Crystal record: NaV7O12 (R-3)

The starting structure is that of NaV4Mn3O12 (R-3), with Mn replaced by V.

Method
VASP relaxed the atoms and the lattice in PBE+U, with PBE PAW potentials (O, Na_pv, V_pv), a 520 eV cutoff, Gaussian smearing of 0.05 eV, U = 3.25 eV on V d and 5×5×5 k-points along the computed cell's own vectors. r2SCAN was run once at that geometry, with no U, from the same starting spins. The spins are collinear and spin–orbit coupling is left out, so no moment has an orbital part. An atom's moment is the part within a sphere round it, so the atoms' moments needn't add up to the cell's. In a test, such moments on V to Ni lay typically 0.2 to 0.4 μB from measured ordered moments. In a test, a search of spin orders like the one below ended with antiparallel spins for three in four known antiferromagnets, and with parallel ones for seven in eight ferromagnets.

Computing times, on virtual CPUs of a shared server
Method | k-points | Work | Runs | Total CPU time
PBE+U (VASP) | 5×5×5 | 1 cell of 20 atoms, relaxed | 7 | 6.5 h
r2SCAN (VASP) | 5×5×5 | 1 cell of 20 atoms, fixed geometry | 1 | 82 min
A total includes any relaxation, mostly from another method's geometry, and further runs for band edges, spin states, other properties or references, whose cells and meshes can differ.

A machine-learned potential finds that the relaxed structure, once disturbed, distorts and gains about 28 meV per atom or more. The PBE+U formation energy is against the pure elements, each relaxed by the same method but with no U on V. It includes the fitted corrections of Wang et al. (2021) that the Materials Project uses: −0.687 eV for each O and −1.700 eV for each V. In a test on known compounds, such values lay typically 0.05 eV per atom from measured enthalpies, and over 0.18 in one case of ten. It doesn't show whether the crystal is stable against other compounds.

Results
Property | Method and value
Net spin moment of the 20-atom cell | PBE+U gives 12.00 μB, r2SCAN gives 12.00 μB
Formation energy | PBE+U gives −2.383 eV/atom
Volume | PBE+U gives 10.55 Å³ per atom

In PBE+U the state given has parallel spins, and a gap at the computed k-points. Its spins started with sizes of 3 μB on V. The crystal was first relaxed from a start with parallel spins, and two other patterns of signs were then tried at that geometry. The first state is the one given. The nearest other had antiparallel spins that cancel, and lay 6 meV per atom of V above it. So small a difference leaves the true order open. The relaxation kept the symmetry of the atoms and their starting spins. Any distortions of under 0.02 Å were then averaged out.

Structure
The crystal is trigonal, R-3 (No. 148, hexagonal axes), with a = 10.951 Å, c = 6.098 Å. These and the sites are of the conventional cell, and the computed one has 20 atoms.

Element | Site | Position | Spin moment in PBE+U (μB) | Spin moment in r2SCAN (μB)
O | 18f | 0.1980, 0.0335, 0.3639 | −0.06 | −0.06
O | 18f | 0.2083, 0.2431, 0.0905 | −0.02 | −0.03
Na | 3a | 0, 0, 0 | 0.01 | 0.01
V | 3b | 0, 0, 1/2 | 2.56 | 2.35
V | 9d | 0, 1/2, 1/2 | 1.13 | 1.21
V | 9e | 0, 1/2, 0 | 1.93 | 1.89